Relaxed structures: Co

The outermost plane of Co on both faces of a (111) film of Co was replaced by Ru, Ag or Pt. The film has 4 atoms in its cell. They relaxed, at the in-plane lattice that an earlier step gave it.

A (111) film of Co, about 8 Å thick, spin-polarized, relaxed in PBEsol (VASP):
4
Lattice="2.451 0 0 -1.2255 2.1226 0 0 0 18.9957" pbc="T T F"
Co 0 1.415 6.547
Co 1.225 0.708 8.472
Co 0 0 10.524
Co 0 1.415 12.449

A (111) film of Co, about 8 Å thick, with Ru for the outermost Co, spin-polarized, relaxed in PBEsol (VASP):
4
Lattice="2.451 0 0 -1.2255 2.1226 0 0 0 18.923" pbc="T T F"
Ru 0 1.415 6.383
Co 1.225 0.708 8.47
Co 0 0 10.453
Ru 0 1.415 12.54

A (111) film of Co, about 8 Å thick, with Ag for the outermost Co, spin-polarized, relaxed in PBEsol (VASP):
4
Lattice="2.451 0 0 -1.2255 2.1226 0 0 0 18.923" pbc="T T F"
Ag 0 1.415 6.103
Co 1.225 0.708 8.514
Co 0 0 10.409
Ag 0 1.415 12.82

A (111) film of Co, about 8 Å thick, with Pt for the outermost Co, spin-polarized, relaxed in PBEsol (VASP):
4
Lattice="2.451 0 0 -1.2255 2.1226 0 0 0 18.923" pbc="T T F"
Pt 0 1.415 6.231
Co 1.225 0.708 8.498
Co 0 0 10.425
Pt 0 1.415 12.692
